Relaxed structures: Te2V2O9

Biaxial strain was applied to Te2V2O9 in the (001) plane. Positive strain is tensile. The atoms and the rest of the lattice relaxed, so that the only stress is the imposed one.

Te2V2O9 (Fdd2), relaxed in PBE (VASP):
{"group": "Fdd2", "cell": {"a": 6.982, "b": 29.038, "c": 7.221}, "sites": [["O", "8a", 0, 0, 0.5671], ["O", "16b", 0.0075, 0.1937, 0.4917], ["O", "16b", 0.0168, 0.4037, 0.9937], ["O", "16b", 0.0416, 0.3918, 0.3775], ["O", "16b", 0.1125, 0.2994, 0.3436], ["Te", "16b", 0.0778, 0.2998, 0.743], ["V", "16b", 0.0621, 0.3409, 0.2011]]}

Te2V2O9 (Fdd2), -1% biaxial strain in the (001) plane, relaxed in PBE (VASP):
{"group": "Fdd2", "cell": {"a": 6.913, "b": 28.758, "c": 7.258}, "sites": [["O", "8a", 0, 0, 0.5711], ["O", "16b", 0.0119, 0.4035, 0.9941], ["O", "16b", 0.0128, 0.1943, 0.4923], ["O", "16b", 0.0408, 0.3921, 0.3762], ["O", "16b", 0.1104, 0.2987, 0.341], ["Te", "16b", 0.0724, 0.2991, 0.7447], ["V", "16b", 0.0588, 0.3407, 0.2002]]}

Te2V2O9 (Fdd2), +1% biaxial strain in the (001) plane, relaxed in PBE (VASP):
{"group": "Fdd2", "cell": {"a": 7.053, "b": 29.338, "c": 7.191}, "sites": [["O", "8a", 0, 0, 0.5634], ["O", "16b", 0.0016, 0.1931, 0.491], ["O", "16b", 0.0224, 0.4039, 0.9935], ["O", "16b", 0.0429, 0.3915, 0.3788], ["O", "16b", 0.1156, 0.3002, 0.3455], ["Te", "16b", 0.0839, 0.3005, 0.7416], ["V", "16b", 0.0661, 0.3411, 0.202]]}

Te2V2O9 (Fdd2), +2% biaxial strain in the (001) plane, relaxed in PBE (VASP):
{"group": "Fdd2", "cell": {"a": 7.123, "b": 29.629, "c": 7.168}, "sites": [["O", "8a", 0, 0, 0.5601], ["O", "16b", 0.0044, 0.3076, 0.9904], ["O", "16b", 0.0284, 0.4042, 0.9935], ["O", "16b", 0.0446, 0.3911, 0.38], ["O", "16b", 0.1193, 0.3009, 0.3469], ["Te", "16b", 0.09, 0.3011, 0.7405], ["V", "16b", 0.0704, 0.3414, 0.2027]]}

Te2V2O9 (Fdd2), +2% biaxial strain in the (001) plane, other dimensions held, relaxed in PBE (VASP):
{"group": "Fdd2", "cell": {"a": 7.123, "b": 29.629, "c": 7.223}, "sites": [["O", "8a", 0, 0, 0.5632], ["O", "16b", 0.0035, 0.3079, 0.9903], ["O", "16b", 0.028, 0.4043, 0.9941], ["O", "16b", 0.0445, 0.3911, 0.3786], ["O", "16b", 0.1194, 0.301, 0.3444], ["Te", "16b", 0.0898, 0.301, 0.743], ["V", "16b", 0.0704, 0.3415, 0.202]]}
